Relaxed structures: HfZrTaSe6

In HfZrTaSe6, every Se atom was replaced by S or Te. Each began in the structure of HfZrTaSe6, and the atoms and the lattice relaxed within its symmetry.

HfZrTaTe6 (P3m1), relaxed in rev-vdW-DF2 (VASP):
{"group": "P3m1", "cell": {"a": 3.838, "c": 20.126}, "sites": [["Hf", "1a", 0, 0, 0.9991], ["Ta", "1a", 0, 0, 0.6665], ["Te", "1b", "1/3", "2/3", 0.0895], ["Te", "1b", "1/3", "2/3", 0.4267], ["Te", "1b", "1/3", "2/3", 0.7539], ["Te", "1c", "2/3", "1/3", 0.2422], ["Te", "1c", "2/3", "1/3", 0.5792], ["Te", "1c", "2/3", "1/3", 0.9085], ["Zr", "1a", 0, 0, 0.3344]]}

HfZrTaS6 (P3m1), held on the lattice of HfZrTaSe6, relaxed in r2SCAN+D3(BJ) (VASP):
{"group": "P3m1", "cell": {"a": 3.673, "c": 18.587}, "sites": [["Hf", "1a", 0, 0, 0.9977], ["S", "1b", "1/3", "2/3", 0.0738], ["S", "1b", "1/3", "2/3", 0.4137], ["S", "1b", "1/3", "2/3", 0.7412], ["S", "1c", "2/3", "1/3", 0.2579], ["S", "1c", "2/3", "1/3", 0.5919], ["S", "1c", "2/3", "1/3", 0.9214], ["Ta", "1a", 0, 0, 0.6666], ["Zr", "1a", 0, 0, 0.3358]]}

HfZrTaS6 (P3m1), held on the lattice of HfZrTaSe6, relaxed in rev-vdW-DF2 (VASP):
{"group": "P3m1", "cell": {"a": 3.656, "c": 18.504}, "sites": [["Hf", "1a", 0, 0, 0.9977], ["S", "1b", "1/3", "2/3", 0.0755], ["S", "1b", "1/3", "2/3", 0.4152], ["S", "1b", "1/3", "2/3", 0.7428], ["S", "1c", "2/3", "1/3", 0.2566], ["S", "1c", "2/3", "1/3", 0.5902], ["S", "1c", "2/3", "1/3", 0.9197], ["Ta", "1a", 0, 0, 0.6665], ["Zr", "1a", 0, 0, 0.3358]]}
